Relaxed structures: Ce2CoAgIn

Biaxial strain was applied to Ce2CoAgIn in the (100) plane. Positive strain is tensile. Indices refer to the conventional cell of the ordered crystal (Pmc21). The atoms and the rest of the lattice relaxed, so that the only stress is the imposed one.

Ce2CoAgIn (Pmc21), -2% biaxial strain in the (100) plane, relaxed in PBE (VASP):
{"group": "Pmc2_1", "cell": {"a": 3.848, "b": 7.563, "c": 7.716}, "sites": [["Ag", "2a", 0, 0.1406, 0.8679], ["Ce", "2b", 0.5, 0.1079, 0.1754], ["Ce", "2b", 0.5, 0.4533, 0.8034], ["Co", "2a", 0, 0.369, 0.1541], ["In", "2a", 0, 0.2506, 0.4992]]}

Ce2CoAgIn (Pmc21), -1% biaxial strain in the (100) plane, relaxed in PBE (VASP):
{"group": "Pmc2_1", "cell": {"a": 3.801, "b": 7.64, "c": 7.795}, "sites": [["Ag", "2a", 0, 0.1413, 0.8677], ["Ce", "2b", 0.5, 0.1075, 0.1754], ["Ce", "2b", 0.5, 0.454, 0.8033], ["Co", "2a", 0, 0.3674, 0.1544], ["In", "2a", 0, 0.2497, 0.4992]]}

Ce2CoAgIn (Pmc21), +1% biaxial strain in the (100) plane, spin-polarized, relaxed in PBE (VASP):
{"group": "Pmc2_1", "cell": {"a": 3.711, "b": 7.794, "c": 7.952}, "sites": [["Ag", "2a", 0, 0.1418, 0.8673], ["Ce", "2b", 0.5, 0.1077, 0.1753], ["Ce", "2b", 0.5, 0.4549, 0.8039], ["Co", "2a", 0, 0.3649, 0.1541], ["In", "2a", 0, 0.2485, 0.4994]]}

Ce2CoAgIn (Pmc21), +2% biaxial strain in the (100) plane, spin-polarized, relaxed in PBE (VASP):
{"group": "Pmc2_1", "cell": {"a": 3.666, "b": 7.871, "c": 8.031}, "sites": [["Ag", "2a", 0, 0.1418, 0.867], ["Ce", "2b", 0.5, 0.1081, 0.1752], ["Ce", "2b", 0.5, 0.4553, 0.8045], ["Co", "2a", 0, 0.3637, 0.1536], ["In", "2a", 0, 0.2478, 0.4997]]}

Ce2CoAgIn (Pmc21), +2% biaxial strain in the (100) plane, other dimensions held, spin-polarized, relaxed in PBE (VASP):
{"group": "Pmc2_1", "cell": {"a": 3.756, "b": 7.871, "c": 8.031}, "sites": [["Ag", "2a", 0, 0.1441, 0.8679], ["Ce", "2b", 0.5, 0.1077, 0.1756], ["Ce", "2b", 0.5, 0.4563, 0.8016], ["Co", "2a", 0, 0.3619, 0.1568], ["In", "2a", 0, 0.2487, 0.4981]]}
